Crystal record: CaLa2HfZn4 (R-3m)

The starting structure is that of CeLaZn2 (Fm-3m), with Ce replaced by equal parts of Ca and Hf in one ordered arrangement.

How was it computed?
Structure relaxed by PBEsol in the program VASP. Relaxed separately: the machine-learned potential MACE-MPA-0.

Computing times, on virtual CPUs of a shared server
Method | k-points | One run
PBEsol (VASP) | 9×9×9 | 3.7 min on 16 CPUs
SCAN (VASP) | 9×9×9 | 37 min on 8 CPUs
MACE-MPA-0 | n/a | 1 s on 1 CPU
One run is the wall time to compute the 8-atom cell from scratch, at fixed geometry with those k-points, plus any analysis of its bands, orbitals and charges, which differs between methods.

The density of states is a broadened average over interpolated bands, and can be 20% or more from the value at the Fermi level itself. The k-mesh alone can make changes of about 3% in the density of states, so its trend here is hardly resolved.

Where are the atoms?
The crystal is trigonal (R-3m). Its primitive cell in extended XYZ format, in Å:
8
Lattice="0 2.5139 -4.3543 0 -5.0279 0 -8.2622 2.5139 1.4514" pbc="T T T"
Ca 0 0 0
Zn -1.268 -2.514 -1.451
Zn -6.994 2.514 -1.451
Zn -5.06 0 -2.903
Zn -3.202 0 0
La -2.054 0 -2.903
La -6.208 0 0
Hf -4.131 2.514 -1.451

What does the calculation predict?
Method | Formation energy (eV/atom) | Volume per atom (Å³) | Bulk modulus (GPa) | Density of states at E_F (states/eV per atom)
PBEsol | −0.165 | 22.61 | n/a | 0.96
MACE-MPA-0 | −0.217 | 23.70 | 50 | n/a

It has no band gap in PBEsol.

What is known of its stability?
At 0 K, MACE-MPA-0 finds no imaginary vibration in a supercell of 64 atoms.